NiAl2B2 (P4/mbm)

This crystal was derived from FeAl2B2 (P4/mbm) by replacing Fe by Ni.

Method
Our DFT code relaxed the cell in r2SCAN, with our DFT code's soft PAW datasets, plane waves to 500 eV, Gaussian smearing of 0.1 eV. A copy was also relaxed with the hybrid HSE06 (our DFT code) and PBEsol (our DFT code).

Computing times, on virtual CPUs of a shared AMD EPYC server
Method | k-points | One run
r2SCAN (our DFT code) | 6×6×10 | 43 s on 1 CPU
PBEsol (our DFT code) | 6×6×10 | 24 s on 1 CPU
MGGAC (VASP) | 6×6×10 | not given
r2SCAN (our DFT code, second run) | 6×6×10 | 25 s on 1 CPU
HSE06 (our DFT code) | 6×6×10 | 34 s on 4 CPUs
PBEsol+DMFT (w2dynamics) | 14×8×8 | not given
One run is the wall time to compute the 10-atom cell from scratch, at fixed geometry with those k-points, plus any analysis of its bands, orbitals and charges, which differs between methods. DMFT's k-points and times are for primitive cells, which can have fewer atoms, and one run covers its bands and all the iterations of its loop.

The properties listed below are for a state with no moment on Ni. HSE06 tends to make a metal's bands too wide and its moments too large, so a GGA is often nearer to measurement. The density of states is a broadened average over interpolated bands, and can be 20% or more from the value at the Fermi level itself.

Structure
The crystal is tetragonal (P4/mbm). Its primitive cell in fractional coordinates:
a, b, c = 5.412, 5.412, 3.29 Å; α, β, γ = 90°, 90°, 90°
B 0.386 0.886 0
B 0.614 0.114 0
B 0.114 0.386 0
B 0.886 0.614 0
Al 0.1822 0.6822 0.5
Al 0.8178 0.3178 0.5
Al 0.3178 0.1822 0.5
Al 0.6822 0.8178 0.5
Ni 0 0 0
Ni 0.5 0.5 0

Stability
At 0 K, PBEsol finds no imaginary vibration at the zone centre, though the machine-learned potential SevenNet-0 finds it unstable, with imaginary vibration in a supercell of 20 atoms (down to 95i cm⁻¹).

Properties
Property | Method and value
Formation energy (eV/atom) | r2SCAN gives −0.185, HSE06 gives −0.186, PBEsol gives −0.199
Volume per atom (Å³) | r2SCAN gives 9.64, HSE06 gives 9.63, PBEsol gives 9.63
Bulk modulus (GPa) | r2SCAN gives 194, HSE06 gives 194, PBEsol gives 191
Density of states at E_F (states/eV per atom) | r2SCAN gives 0.28, HSE06 gives 0.20, PBEsol gives 0.30

It has no band gap in r2SCAN, and the states at the Fermi level are mainly B p and Ni d. It has none in HSE06 either. The machine-learned potential SevenNet-0 disagrees on the bulk modulus, giving 129 GPa. Dynamical mean-field theory (PBEsol+DMFT in w2dynamics; U = 8.5 eV and J = 0.93 eV on Ni d) describes the paramagnet at 600 K. Such results depend on U and J. The paramagnet is a Fermi liquid. It has a mass enhancement of 1.1 and no large unscreened d moment.